Relaxed structures: CuInS2

In CuInS2, one In atom in 8 was replaced by Ga, Ge or Hg. All runs used one cell of 32 atoms, in which the atoms and the lattice relaxed.

CuInS2 (P-4m2), relaxed in PBE0:
{"group": "P-4m2", "cell": {"a": 3.945, "c": 5.519}, "sites": [["Cu", "1a", 0, 0, 0], ["In", "1c", 0.5, 0.5, 0.5], ["S", "2g", 0, 0.5, 0.7713]]}

Ga substituting for In in CuInS2 (P-4m2), 1 in 8, relaxed in r2SCAN:
{"group": "I-42m", "cell": {"a": 11.051, "c": 10.936}, "sites": [["Cu", "16j", 0.0002, 0.2471, 0.2531], ["Ga", "2b", 0, 0, 0.5], ["In", "2a", 0, 0, 0], ["In", "4c", 0, 0.5, 0], ["In", "8i", 0.2473, 0.2473, 0.5007], ["S", "8i", 0.1167, 0.1167, 0.3695], ["S", "8i", 0.1264, 0.1264, 0.8619], ["S", "16j", 0.1242, 0.3738, 0.1405]]}

Ga substituting for In in CuInS2 (P-4m2), 1 in 8, relaxed in PBEsol:
{"group": "I-42m", "cell": {"a": 10.974, "c": 10.857}, "sites": [["Cu", "16j", 0.0002, 0.2472, 0.2533], ["Ga", "2b", 0, 0, 0.5], ["In", "2a", 0, 0, 0], ["In", "4c", 0, 0.5, 0], ["In", "8i", 0.2476, 0.2476, 0.5006], ["S", "8i", 0.117, 0.117, 0.3674], ["S", "8i", 0.1263, 0.1263, 0.8596], ["S", "16j", 0.1241, 0.3737, 0.1426]]}

Ga substituting for In in CuInS2 (P-4m2), 1 in 8, relaxed in r2SCAN+rVV10:
{"group": "I-42m", "cell": {"a": 11.007, "c": 10.882}, "sites": [["Cu", "16j", 0.0004, 0.247, 0.2533], ["Ga", "2b", 0, 0, 0.5], ["In", "2a", 0, 0, 0], ["In", "4c", 0, 0.5, 0], ["In", "8i", 0.2474, 0.2474, 0.5006], ["S", "8i", 0.1167, 0.1167, 0.3692], ["S", "8i", 0.1264, 0.1264, 0.8614], ["S", "16j", 0.1241, 0.3738, 0.141]]}

Ga substituting for In in CuInS2 (P-4m2), 1 in 8, relaxed in HSE06:
{"group": "I-42m", "cell": {"a": 11.094, "c": 11.019}, "sites": [["Cu", "16j", 0.0001, 0.2471, 0.2526], ["Ga", "2b", 0, 0, 0.5], ["In", "2a", 0, 0, 0], ["In", "4c", 0, 0.5, 0], ["In", "8i", 0.2472, 0.2472, 0.5008], ["S", "8i", 0.1169, 0.1169, 0.3721], ["S", "8i", 0.1266, 0.1266, 0.8652], ["S", "16j", 0.1243, 0.3741, 0.1373]]}

Ga substituting for In in CuInS2 (P-4m2), 1 in 8, relaxed in PBE0:
{"group": "I-42m", "cell": {"a": 11.086, "c": 11.009}, "sites": [["Cu", "16j", 0.0002, 0.2471, 0.2526], ["Ga", "2b", 0, 0, 0.5], ["In", "2a", 0, 0, 0], ["In", "4c", 0, 0.5, 0], ["In", "8i", 0.2471, 0.2471, 0.5008], ["S", "8i", 0.1169, 0.1169, 0.3722], ["S", "8i", 0.1266, 0.1266, 0.8653], ["S", "16j", 0.1243, 0.3742, 0.1372]]}

Ge substituting for In in CuInS2 (P-4m2), 1 in 8, spin-polarized, relaxed in r2SCAN:
{"group": "I-42m", "cell": {"a": 11.111, "c": 10.954}, "sites": [["Cu", "16j", 0.0008, 0.2483, 0.252], ["Ge", "2b", 0, 0, 0.5], ["In", "2a", 0, 0, 0], ["In", "4c", 0, 0.5, 0], ["In", "8i", 0.2489, 0.2489, 0.5001], ["S", "8i", 0.1228, 0.1228, 0.3622], ["S", "8i", 0.1255, 0.1255, 0.8615], ["S", "16j", 0.1247, 0.3746, 0.1395]]}

Ge substituting for In in CuInS2 (P-4m2), 1 in 8, spin-polarized, relaxed in PBEsol (doubtful):
{"group": "I-42m", "cell": {"a": 11.03, "c": 10.868}, "sites": [["Cu", "16j", 0.0002, 0.2482, 0.2523], ["Ge", "2b", 0, 0, 0.5], ["In", "2a", 0, 0, 0], ["In", "4c", 0, 0.5, 0], ["In", "8i", 0.2489, 0.2489, 0.5005], ["S", "8i", 0.1225, 0.1225, 0.3607], ["S", "8i", 0.1257, 0.1257, 0.8593], ["S", "16j", 0.1245, 0.3742, 0.142]]}

Ge substituting for In in CuInS2 (P-4m2), 1 in 8, spin-polarized, relaxed in r2SCAN+rVV10:
{"group": "I-42m", "cell": {"a": 11.066, "c": 10.9}, "sites": [["Cu", "16j", 0.0006, 0.2483, 0.252], ["Ge", "2b", 0, 0, 0.5], ["In", "2a", 0, 0, 0], ["In", "4c", 0, 0.5, 0], ["In", "8i", 0.2489, 0.2489, 0.5002], ["S", "8i", 0.1226, 0.1226, 0.362], ["S", "8i", 0.1255, 0.1255, 0.861], ["S", "16j", 0.1246, 0.3745, 0.14]]}

Ge substituting for In in CuInS2 (P-4m2), 1 in 8, spin-polarized, relaxed in PBE0:
{"group": "I-42m", "cell": {"a": 11.141, "c": 11.021}, "sites": [["Cu", "16j", 0.0003, 0.2487, 0.2515], ["Ge", "2b", 0, 0, 0.5], ["In", "2a", 0, 0, 0], ["In", "4c", 0, 0.5, 0], ["In", "8i", 0.2494, 0.2494, 0.5], ["S", "8i", 0.1234, 0.1234, 0.3659], ["S", "8i", 0.1252, 0.1252, 0.8645], ["S", "16j", 0.1247, 0.3747, 0.1359]]}

Hg substituting for In in CuInS2 (P-4m2), 1 in 8, relaxed in r2SCAN:
{"group": "I-42m", "cell": {"a": 11.113, "c": 11.006}, "sites": [["Cu", "16j", 0.0014, 0.2501, 0.2493], ["Hg", "2b", 0, 0, 0.5], ["In", "2a", 0, 0, 0], ["In", "4c", 0, 0.5, 0], ["In", "8i", 0.2477, 0.2477, 0.4976], ["S", "8i", 0.1249, 0.1249, 0.8614], ["S", "8i", 0.1271, 0.1271, 0.3562], ["S", "16j", 0.1242, 0.3741, 0.6383]]}

Hg substituting for In in CuInS2 (P-4m2), 1 in 8, relaxed in PBEsol:
{"group": "I-42m", "cell": {"a": 11.02, "c": 10.933}, "sites": [["Cu", "16j", 0.0012, 0.2502, 0.2489], ["Hg", "2b", 0, 0, 0.5], ["In", "2a", 0, 0, 0], ["In", "4c", 0, 0.5, 0], ["In", "8i", 0.2475, 0.2475, 0.4976], ["S", "8i", 0.125, 0.125, 0.8594], ["S", "8i", 0.1262, 0.1262, 0.355], ["S", "16j", 0.1242, 0.374, 0.6405]]}

Hg substituting for In in CuInS2 (P-4m2), 1 in 8, relaxed in r2SCAN+rVV10:
{"group": "I-42m", "cell": {"a": 11.066, "c": 10.953}, "sites": [["Cu", "16j", 0.0012, 0.2502, 0.249], ["Hg", "2b", 0, 0, 0.5], ["In", "2a", 0, 0, 0], ["In", "4c", 0, 0.5, 0], ["In", "8i", 0.2475, 0.2475, 0.4976], ["S", "8i", 0.1251, 0.1251, 0.8611], ["S", "8i", 0.1268, 0.1268, 0.3557], ["S", "16j", 0.1242, 0.374, 0.6388]]}
